Relaxed structures: BaAl2ZrO6

Hydrostatic pressure was applied to BaAl2ZrO6. The atoms and the lattice relaxed at each pressure.

BaAl2ZrO6 (R32), at 1.5 GPa, relaxed in PBEsol (GPAW):
{"group": "R32", "cell": {"a": 5.337, "c": 13.077}, "sites": [["Al", "6c", 0, 0, 0.2461], ["Ba", "3b", 0, 0, 0.5], ["O", "9d", 0, 0.3859, 0], ["O", "9e", 0, 0.5339, 0.5], ["Zr", "3a", 0, 0, 0]]}

BaAl2ZrO6 (R32), at 3 GPa, relaxed in PBEsol (GPAW):
{"group": "R32", "cell": {"a": 5.324, "c": 13.031}, "sites": [["Al", "6c", 0, 0, 0.2464], ["Ba", "3b", 0, 0, 0.5], ["O", "9d", 0, 0.3867, 0], ["O", "9e", 0, 0.5338, 0.5], ["Zr", "3a", 0, 0, 0]]}

BaAl2ZrO6 (R32), at 4.5 GPa, relaxed in PBEsol (GPAW):
{"group": "R32", "cell": {"a": 5.312, "c": 12.988}, "sites": [["Al", "6c", 0, 0, 0.2466], ["Ba", "3b", 0, 0, 0.5], ["O", "9d", 0, 0.3875, 0], ["O", "9e", 0, 0.5336, 0.5], ["Zr", "3a", 0, 0, 0]]}
